Relaxed structures: CdHgS2

One point defect at a time was put into strained CdHgS2: S vacancy (next to 1 Cd and 3 Hg); Hg interstitial. The perfect cell has 32 atoms. Its lattice was held, and the atoms relaxed.

CdHgS2 (Cm), under -2.4% of biaxial strain in the (10-10) plane, relaxed in PBEsol (VASP):
{"group": "Cm", "cell": {"a": 7.389, "b": 4.05, "c": 6.588, "beta": 90.04}, "sites": [["Cd", "2a", 0.1663, 0.5, 0.9954], ["Hg", "2a", 0.4999, 0.5, 0.4977], ["S", "2a", 0.1751, 0.5, 0.3779], ["S", "2a", 0.492, 0.5, 0.883]]}

A neutral S vacancy (next to 1 Cd and 3 Hg) in CdHgS2 (Cm), under -2.4% of biaxial strain in the (10-10) plane, 32-atom cell, relaxed in PBEsol (VASP):
31
Lattice="0 -6.5859 -7.3861 0 -6.5911 7.3909 -8.1008 -6.5885 0.0024" pbc="T T T"
S -3.813 -9.076 -4.907
Cd 0 -6.951 -4.755
Hg -1.399 -9.575 -3.933
Hg -5.925 -9.939 -3.764
S -6.094 -12.477 -3.585
S -2.006 -5.889 -3.587
S -5.981 -9 -1.357
S -6.111 -15.757 -1.283
S -1.989 -9.168 -1.285
Cd -1.986 -13.029 -1.24
Cd -2.036 -6.66 -1.151
Cd -6.115 -6.44 -1.242
Cd -6.065 -13.249 -1.148
Hg 0 -3.439 -0.648
Hg -4.086 -16.434 0.077
S -4.048 -12.404 0.1
Hg 0 -9.927 0.102
Hg -4.015 -9.846 0.074
S -4.053 -5.815 0.097
S 0 -5.802 0.113
S 0 -12.543 0.249
Cd -4.109 -13.132 2.529
S -4.288 -9.079 2.482
S 0 -9.112 2.504
Cd -3.992 -6.543 2.527
Cd 0 -6.592 2.58
Hg -6.702 -9.577 3.455
Hg -2.176 -9.942 3.625
S -6.109 -12.196 3.756
S -1.992 -5.608 3.753
S -2.12 -9.003 6.031

A neutral Hg interstitial in CdHgS2 (Cm), under -2.4% of biaxial strain in the (10-10) plane, 32-atom cell, relaxed in PBEsol (VASP):
33
Lattice="0 -6.5859 -7.3861 0 -6.5911 7.3909 -8.1008 -6.5885 0.0024" pbc="T T T"
S -4.028 -8.976 -5.03
Cd -8.058 -13.063 -4.918
Hg -6.075 -9.786 -3.805
Hg -1.985 -9.787 -3.805
S -6.045 -12.292 -3.678
S -2.012 -5.789 -3.663
S -6.044 -8.982 -1.409
S -1.996 -8.983 -1.41
S -6.242 -15.741 -1.194
Cd -6.136 -13.148 -1.24
Cd -1.912 -13.149 -1.241
Cd -6.049 -6.481 -1.246
Cd -2 -6.482 -1.246
S -1.806 -2.564 -1.196
Hg -4.018 -9.89 -0.237
Hg -4.024 -16.333 -0.033
S -4.024 -12.395 -0.012
S -4.024 -5.707 -0.013
S -8.07 -18.963 0.067
S -8.079 -12.371 0.062
Hg -7.855 -9.845 0.087
Hg -0.186 -9.85 0.09
S -4.025 -9.117 2.148
Cd -4.025 -6.518 2.321
Cd -4.025 -13.049 2.395
S -8.002 -8.985 2.42
S -0.053 -8.982 2.421
Cd -8.091 -13.062 2.468
S -6.037 -12.38 3.728
Hg -6.027 -9.876 3.679
Hg -2.023 -9.877 3.684
S -2.004 -5.707 3.708
Hg -4.024 -7.966 4.794
